Relaxed structures: NbIr

In NbIr, every Nb atom was replaced by Ti, Zr or Mo. Each began in the structure of NbIr, and the atoms and the lattice relaxed within its symmetry.

NbIr (Pmma), relaxed in r2SCAN (VASP):
{"group": "Pmma", "cell": {"a": 13.765, "b": 2.858, "c": 4.843}, "sites": [["Ir", "2f", 0.25, 0.5, 0.5356], ["Ir", "4j", 0.0826, 0.5, 0.1725], ["Nb", "2e", 0.25, 0, 0.0439], ["Nb", "4i", 0.085, 0, 0.6699]]}

NbIr (Pmma), relaxed in rVV10 (VASP):
{"group": "Pmma", "cell": {"a": 13.994, "b": 2.906, "c": 4.923}, "sites": [["Ir", "2f", 0.25, 0.5, 0.5346], ["Ir", "4j", 0.0825, 0.5, 0.1725], ["Nb", "2e", 0.25, 0, 0.0422], ["Nb", "4i", 0.085, 0, 0.6701]]}

NbIr (Pmma), relaxed in SCAN (VASP):
{"group": "Pmma", "cell": {"a": 13.656, "b": 2.833, "c": 4.801}, "sites": [["Ir", "2f", 0.25, 0.5, 0.5348], ["Ir", "4j", 0.0823, 0.5, 0.1721], ["Nb", "2e", 0.25, 0, 0.0451], ["Nb", "4i", 0.0851, 0, 0.6695]]}

TiIr (Pmma), relaxed in r2SCAN (VASP):
{"group": "Pmma", "cell": {"a": 13.42, "b": 2.941, "c": 4.525}, "sites": [["Ir", "2f", 0.25, 0.5, 0.6698], ["Ir", "4j", 0.0909, 0.5, 0.1806], ["Ti", "2e", 0.25, 0, 0.171], ["Ti", "4i", 0.0777, 0, 0.689]]}

TiIr (Pmma), relaxed in PBEsol (GPAW):
{"group": "Pmma", "cell": {"a": 13.321, "b": 2.917, "c": 4.5}, "sites": [["Ir", "2f", 0.25, 0.5, 0.6644], ["Ir", "4j", 0.0901, 0.5, 0.1805], ["Ti", "2e", 0.25, 0, 0.1657], ["Ti", "4i", 0.0781, 0, 0.6872]]}

TiIr (Pmma), relaxed in rVV10 (VASP):
{"group": "Pmma", "cell": {"a": 13.577, "b": 2.975, "c": 4.582}, "sites": [["Ir", "2f", 0.25, 0.5, 0.6677], ["Ir", "4j", 0.0902, 0.5, 0.1824], ["Ti", "2e", 0.25, 0, 0.1684], ["Ti", "4i", 0.0781, 0, 0.6885]]}

TiIr (Pmma), relaxed in SCAN (VASP):
{"group": "Pmma", "cell": {"a": 13.315, "b": 2.911, "c": 4.492}, "sites": [["Ir", "2f", 0.25, 0.5, 0.6643], ["Ir", "4j", 0.09, 0.5, 0.1832], ["Ti", "2e", 0.25, 0, 0.166], ["Ti", "4i", 0.0783, 0, 0.6922]]}

ZrIr (Pmma), relaxed in r2SCAN (VASP):
{"group": "Pmma", "cell": {"a": 4.66, "b": 3.062, "c": 5.005}, "sites": [["Ir", "2f", 0.25, 0.5, 0.7016], ["Zr", "2e", 0.25, 0, 0.2288]]}

ZrIr (Pmma), relaxed in PBEsol (GPAW):
{"group": "Pmma", "cell": {"a": 4.656, "b": 3.025, "c": 4.921}, "sites": [["Ir", "2f", 0.25, 0.5, 0.7053], ["Zr", "2e", 0.25, 0, 0.2271]]}

MoIr (Pmma), relaxed in r2SCAN (VASP):
{"group": "Pmma", "cell": {"a": 13.404, "b": 2.762, "c": 4.801}, "sites": [["Ir", "2f", 0.25, 0.5, 0.5071], ["Ir", "4j", 0.0845, 0.5, 0.1626], ["Mo", "2e", 0.25, 0, 0.0023], ["Mo", "4i", 0.0845, 0, 0.6612]]}

MoIr (Pmma), relaxed in PBEsol (GPAW):
{"group": "Pmma", "cell": {"a": 13.313, "b": 2.743, "c": 4.771}, "sites": [["Ir", "2f", 0.25, 0.5, 0.5054], ["Ir", "4j", 0.0846, 0.5, 0.1621], ["Mo", "2e", 0.25, 0, 0.0012], ["Mo", "4i", 0.0845, 0, 0.661]]}

MoIr (Pmma), held on the lattice of NbIr, relaxed in r2SCAN (VASP):
{"group": "Pmma", "cell": {"a": 13.765, "b": 2.858, "c": 4.843}, "sites": [["Ir", "2f", 0.25, 0.5, 0.5112], ["Ir", "4j", 0.0842, 0.5, 0.1645], ["Mo", "2e", 0.25, 0, 0.0069], ["Mo", "4i", 0.0853, 0, 0.6627]]}

MoIr (Pmma), held on the lattice of NbIr, relaxed in PBEsol (GPAW):
{"group": "Pmma", "cell": {"a": 13.66, "b": 2.834, "c": 4.813}, "sites": [["Ir", "2f", 0.25, 0.5, 0.5096], ["Ir", "4j", 0.0845, 0.5, 0.1636], ["Mo", "2e", 0.25, 0, 0.006], ["Mo", "4i", 0.0851, 0, 0.6624]]}
